Relaxed structures: AlBP2

In AlBP2, every B atom was replaced by Ga or In. Each began in the structure of AlBP2, and the atoms and the lattice relaxed within its symmetry.

AlGaP2 (P-3m1), unstable to distortion according to a learned potential, relaxed in PBE+D3(BJ) (VASP):
{"group": "P-3m1", "cell": {"a": 3.852, "c": 13.213}, "sites": [["Al", "2c", 0, 0, 0.1464], ["Ga", "2c", 0, 0, 0.3532], ["P", "2d", "1/3", "2/3", 0.4016], ["P", "2d", "1/3", "2/3", 0.8975]]}

AlInP2 (P-3m1), unstable to distortion according to a learned potential, relaxed in PBE+D3(BJ) (VASP):
{"group": "P-3m1", "cell": {"a": 3.732, "c": 14.258}, "sites": [["Al", "2c", 0, 0, 0.1367], ["In", "2c", 0, 0, 0.3283], ["P", "2d", "1/3", "2/3", 0.4548], ["P", "2d", "1/3", "2/3", 0.9181]]}
